Relaxed structures: Pt2Te

In Pt2Te, one Pt atom in 24 (8-fold site) was replaced by Pd or Pb. All runs used one cell of 36 atoms, in which the atoms and the lattice relaxed.

Pt2Te (C2/m), relaxed in r2SCAN:
{"group": "C2/m", "cell": {"a": 11.586, "b": 3.827, "c": 5.283, "beta": 98.63}, "sites": [["Pt", "4i", 0.0182, 0, 0.2574], ["Pt", "4i", 0.1827, 0.5, 0.3263], ["Te", "4i", 0.1372, 0.5, 0.8047]]}

Pt2Te (C2/m), relaxed in PBEsol:
{"group": "C2/m", "cell": {"a": 11.364, "b": 3.819, "c": 5.25, "beta": 98.77}, "sites": [["Pt", "4i", 0.021, 0, 0.2585], ["Pt", "4i", 0.1871, 0.5, 0.3278], ["Te", "4i", 0.1373, 0.5, 0.8076]]}

Pt2Te (C2/m), relaxed in HSE06:
{"group": "C2/m", "cell": {"a": 11.506, "b": 3.823, "c": 5.246, "beta": 98.66}, "sites": [["Pt", "4i", 0.018, 0, 0.2576], ["Pt", "4i", 0.1834, 0.5, 0.3283], ["Te", "4i", 0.1359, 0.5, 0.8072]]}

Pd substituting for Pt (8-fold site) in Pt2Te (C2/m), 1 in 24, relaxed in r2SCAN:
36
Lattice="-4.9423 -5.7458 -5.271 -4.9423 5.7458 -5.271 6.6283 -5.7458 -5.1631" pbc="T T T"
Pt -3.249 -5.746 -14.36
Pd -0.167 -5.746 -12.168
Pt -0.152 -1.915 -12.154
Pt -4.094 -1.913 -11.83
Te -2.348 -3.814 -11.495
Te -5.854 -3.832 -9.487
Te -5.873 0 -9.497
Te -0.057 -9.578 -9.427
Te -0.076 -5.746 -9.412
Te -0.057 -1.914 -9.427
Pt 1.68 -7.658 -9.086
Pt -4.106 -5.746 -9.145
Pt 1.68 -3.834 -9.086
Pt -4.117 -1.909 -9.141
Pt -2.267 -7.672 -8.768
Pt -2.267 -3.82 -8.768
Pt -8.035 -1.921 -8.826
Pt -2.264 0 -8.761
Pt -0.998 -5.746 -6.93
Pt 4.791 -3.83 -6.883
Pt -0.993 -1.91 -6.941
Pt -0.993 1.91 -6.941
Pt 0.848 -3.833 -6.559
Pt -4.933 -1.923 -6.611
Pt 0.863 0 -6.564
Pt -4.933 1.923 -6.611
Te -3.181 -3.839 -6.282
Te -3.208 0 -6.275
Te -3.181 3.839 -6.282
Te 2.601 -5.746 -6.215
Te 2.594 -1.932 -6.224
Te -0.911 -1.914 -4.216
Pt 0.826 -3.836 -3.87
Pt -3.092 -3.825 -3.555
Pt -3.101 0 -3.55
Pt 0.009 0 -1.346

Pd substituting for Pt (8-fold site) in Pt2Te (C2/m), 1 in 24, relaxed in PBEsol:
36
Lattice="-4.8324 -5.7351 -5.2231 -4.8324 5.7351 -5.2231 6.508 -5.7351 -5.1416" pbc="T T T"
Pt -3.117 -5.735 -14.245
Pd -0.194 -5.735 -12.087
Pt -0.169 -1.905 -12.077
Pt -4.019 -1.908 -11.744
Te -2.276 -3.806 -11.393
Te -0.034 -9.563 -9.376
Te -0.049 -5.735 -9.376
Te -5.71 -3.829 -9.422
Te -0.034 -1.907 -9.376
Te -5.743 0 -9.426
Pt -3.965 -5.735 -9.063
Pt -3.987 -1.904 -9.062
Pt 1.697 -7.645 -9.021
Pt 1.697 -3.826 -9.021
Pt -2.15 -7.662 -8.693
Pt -2.15 -3.808 -8.693
Pt -7.803 -1.92 -8.736
Pt -2.153 0 -8.687
Pt -1.012 -5.735 -6.897
Pt 4.663 -3.83 -6.854
Pt -1.005 -1.905 -6.896
Pt -1.005 1.905 -6.896
Pt -4.86 -1.916 -6.561
Pt -4.86 1.916 -6.561
Pt 0.814 -3.827 -6.521
Pt 0.832 0 -6.524
Te 2.561 -5.735 -6.164
Te -3.107 -3.823 -6.214
Te 2.556 -1.929 -6.17
Te -3.135 0 -6.21
Te -3.107 3.823 -6.214
Te -0.878 -1.906 -4.199
Pt 0.846 -3.831 -3.839
Pt -2.971 -3.815 -3.512
Pt -2.984 0 -3.513
Pt -0.013 0 -1.34

Pd substituting for Pt (8-fold site) in Pt2Te (C2/m), 1 in 24, relaxed in HSE06:
36
Lattice="-4.9114 -5.7355 -5.2375 -4.9114 5.7355 -5.2375 6.583 -5.7355 -5.1267" pbc="T T T"
Pt -3.232 -5.736 -14.265
Pd -0.18 -5.736 -12.102
Pt -0.161 -1.91 -12.081
Pt -4.07 -1.908 -11.752
Te -2.352 -3.803 -11.406
Te -5.826 0 -9.452
Te -0.042 -9.562 -9.376
Te -0.063 -5.736 -9.363
Te -5.802 -3.825 -9.438
Te -0.042 -1.909 -9.376
Pt -4.084 -5.736 -9.085
Pt -4.097 -1.905 -9.08
Pt 1.665 -7.644 -9.024
Pt 1.665 -3.827 -9.024
Pt -7.977 -1.919 -8.763
Pt -2.249 -7.66 -8.701
Pt -2.249 -3.811 -8.701
Pt -2.246 0 -8.696
Pt -1 -5.736 -6.896
Pt -0.993 -1.906 -6.903
Pt -0.993 1.906 -6.903
Pt 4.751 -3.826 -6.843
Pt -4.9 -1.919 -6.568
Pt -4.9 1.919 -6.568
Pt 0.841 -3.828 -6.515
Pt 0.861 0 -6.519
Te 2.566 -5.736 -6.159
Te -3.179 -3.831 -6.229
Te 2.559 -1.932 -6.168
Te -3.201 0 -6.221
Te -3.179 3.831 -6.229
Te -0.891 -1.911 -4.201
Pt 0.815 -3.831 -3.843
Pt -3.066 -3.816 -3.526
Pt -3.075 0 -3.518
Pt 0.012 0 -1.336

Pb substituting for Pt (8-fold site) in Pt2Te (C2/m), 1 in 24, relaxed in r2SCAN:
36
Lattice="-5.0408 -5.7803 -5.0136 -5.0408 5.7803 -5.0136 7.1995 -5.7803 -5.316" pbc="T T T"
Pt -2.98 -5.78 -13.99
Pt -1.202 -3.782 -13.532
Pt -3.914 -1.885 -11.525
Te -2.298 -3.813 -11.122
Te 0.359 -9.623 -9.367
Te 0.359 -1.937 -9.367
Te -5.41 0 -9.415
Te 0.223 -5.78 -9.191
Te -5.738 -3.856 -9.183
Pt 2.021 -7.663 -9.014
Pt 2.021 -3.897 -9.014
Pt -4.036 -5.78 -8.83
Pt -3.933 -1.978 -8.827
Pt 3.838 -1.998 -8.519
Pt -2.155 -7.662 -8.444
Pt -2.155 -3.899 -8.444
Pt -2.123 0 -8.41
Pt -0.811 -5.78 -6.869
Pt -0.716 -1.954 -6.917
Pb -6.884 0 -6.936
Pt -0.716 1.954 -6.917
Pt 1.126 -3.895 -6.511
Pt 1.091 0 -6.501
Pt -4.913 -1.993 -6.353
Pt -4.913 1.993 -6.353
Te 2.95 -5.78 -6.188
Te 2.742 -1.967 -6.108
Te -3.271 0 -5.994
Te -3.157 -3.924 -5.943
Te -3.157 3.924 -5.943
Te -0.697 -1.924 -4.169
Pt 1.107 -3.802 -3.813
Pt -3.271 0 -3.31
Pt -1.763 -1.907 -1.753
Pt -1.763 1.907 -1.753
Pt 0.103 0 -1.319

Pb substituting for Pt (8-fold site) in Pt2Te (C2/m), 1 in 24, relaxed in PBEsol:
36
Lattice="-4.8965 -5.7373 -5.1833 -4.8965 5.7373 -5.1833 6.7309 -5.7373 -5.232" pbc="T T T"
Pt -3.076 -5.737 -14.224
Pb 0.029 -5.737 -12.274
Pt 0.002 -1.908 -12.125
Pt -4.005 -1.857 -11.759
Te -2.369 -3.754 -11.346
Te -5.437 0 -9.647
Te 0.075 -9.559 -9.414
Te -5.757 -3.821 -9.368
Te 0.075 -1.915 -9.414
Te 0.029 -5.737 -9.262
Pt 1.798 -7.619 -9.087
Pt 1.798 -3.855 -9.087
Pt -4.019 -5.737 -9.025
Pt -3.924 -1.949 -9.05
Pt -2.154 -7.626 -8.663
Pt -2.154 -3.848 -8.663
Pt -2.095 0 -8.668
Pt -8.026 -1.974 -8.594
Pt -1.022 -5.737 -6.943
Pt 4.898 -3.829 -6.942
Pt -0.941 -1.933 -6.933
Pt -0.941 1.933 -6.933
Pt 0.892 -3.88 -6.575
Pt -4.813 -1.974 -6.538
Pt 0.877 0 -6.542
Pt -4.813 1.974 -6.538
Te 2.768 -5.737 -6.245
Te 2.527 -1.984 -6.163
Te -3.11 0 -6.194
Te -3.085 -3.897 -6.134
Te -3.085 3.897 -6.134
Te -0.861 -1.916 -4.185
Pt 0.973 -3.789 -3.867
Pt -3.047 0 -3.497
Pt -3.129 -3.763 -3.411
Pt 0.004 0 -1.327

Pb substituting for Pt (8-fold site) in Pt2Te (C2/m), 1 in 24, relaxed in HSE06:
36
Lattice="-5.0074 -5.7427 -5.1089 -5.0074 5.7427 -5.1089 6.9743 -5.7427 -5.2386" pbc="T T T"
Pt -3.128 -5.743 -14.101
Pt -1.333 -3.772 -13.646
Pt -4.001 -1.853 -11.635
Te -2.412 -3.78 -11.233
Te -5.437 0 -9.534
Te 0.182 -9.561 -9.37
Te 0.182 -1.925 -9.37
Te -5.795 -3.827 -9.268
Te 0.084 -5.743 -9.195
Pt 1.861 -7.621 -9.038
Pt 1.861 -3.864 -9.038
Pt -4.1 -5.743 -8.933
Pt -3.976 -1.969 -8.943
Pt -2.205 -7.604 -8.561
Pt -2.205 -3.882 -8.561
Pt 3.674 -1.971 -8.537
Pt -2.154 0 -8.534
Pt 5.18 -7.639 -6.969
Pt 5.18 -3.847 -6.969
Pb -6.822 0 -7.01
Pt -0.947 -5.743 -6.878
Pt -0.845 -1.955 -6.912
Pt -0.845 1.955 -6.912
Pt 1.006 -3.89 -6.526
Pt -4.885 -1.983 -6.451
Pt 0.959 0 -6.503
Pt -4.885 1.983 -6.451
Te 2.86 -5.743 -6.212
Te 2.596 -1.963 -6.124
Te -3.238 0 -6.108
Te -3.14 -3.909 -6.045
Te -3.14 3.909 -6.045
Te -0.788 -1.916 -4.16
Pt 1.032 -3.774 -3.834
Pt -3.203 0 -3.428
Pt 0.08 0 -1.311
